Relaxed structures: InAlAsSb

In InAlAsSb, one In atom in 9 was replaced by Ge, Sn or Pb. All runs used one cell of 36 atoms, in which the atoms and the lattice relaxed.

Ge substituting for In in InAlAsSb (P3m1), 1 in 9, relaxed in PBEsol:
{"group": "R3m", "cell": {"a": 12.957, "c": 21.132}, "sites": [["Al", "9b", 0.1103, 0.2205, 0.0062], ["Al", "9b", 0.1109, 0.2219, 0.6713], ["Al", "9b", 0.1111, 0.5555, 0.0032], ["As", "9b", 0.1075, 0.215, 0.1235], ["As", "9b", 0.1108, 0.2216, 0.4535], ["As", "9b", 0.111, 0.2221, 0.7876], ["Ge", "3a", 0, 0, 0.161], ["In", "3a", 0, 0, 0.4956], ["In", "3a", 0, 0, 0.8288], ["In", "18c", 0.0001, 0.3342, 0.4959], ["Sb", "3a", 0, 0, 0.2904], ["Sb", "3a", 0, 0, 0.6285], ["Sb", "3a", 0, 0, 0.962], ["Sb", "18c", 0.0011, 0.3343, 0.6293]]}

Sn substituting for In in InAlAsSb (P3m1), 1 in 9, relaxed in PBEsol:
{"group": "R3m", "cell": {"a": 13.006, "c": 21.214}, "sites": [["Al", "9b", 0.1096, 0.5548, 0.0046], ["Al", "9b", 0.1108, 0.5554, 0.6712], ["Al", "9b", 0.111, 0.222, 0.6715], ["As", "9b", 0.1068, 0.5534, 0.7877], ["As", "9b", 0.1108, 0.2216, 0.4542], ["As", "9b", 0.111, 0.222, 0.7877], ["In", "3a", 0, 0, 0.4961], ["In", "3a", 0, 0, 0.8291], ["In", "18c", 0.0021, 0.3344, 0.496], ["Sb", "3a", 0, 0, 0.2962], ["Sb", "3a", 0, 0, 0.629], ["Sb", "3a", 0, 0, 0.9626], ["Sb", "18c", 0.0005, 0.3334, 0.6289], ["Sn", "3a", 0, 0, 0.1605]]}

Pb substituting for In in InAlAsSb (P3m1), 1 in 9, spin-polarized, relaxed in PBEsol:
{"group": "R3m", "cell": {"a": 13.02, "c": 21.279}, "sites": [["Al", "9b", 0.1089, 0.5544, 0.0055], ["Al", "9b", 0.1097, 0.5548, 0.6702], ["Al", "9b", 0.111, 0.2221, 0.6715], ["As", "9b", 0.1005, 0.5503, 0.7858], ["As", "9b", 0.111, 0.222, 0.4547], ["As", "9b", 0.111, 0.222, 0.7876], ["In", "3a", 0, 0, 0.4962], ["In", "3a", 0, 0, 0.8293], ["In", "18c", 0.0024, 0.3343, 0.496], ["Pb", "3a", 0, 0, 0.1616], ["Sb", "3a", 0, 0, 0.3006], ["Sb", "3a", 0, 0, 0.6291], ["Sb", "3a", 0, 0, 0.9627], ["Sb", "18c", 0.0006, 0.3339, 0.2952]]}
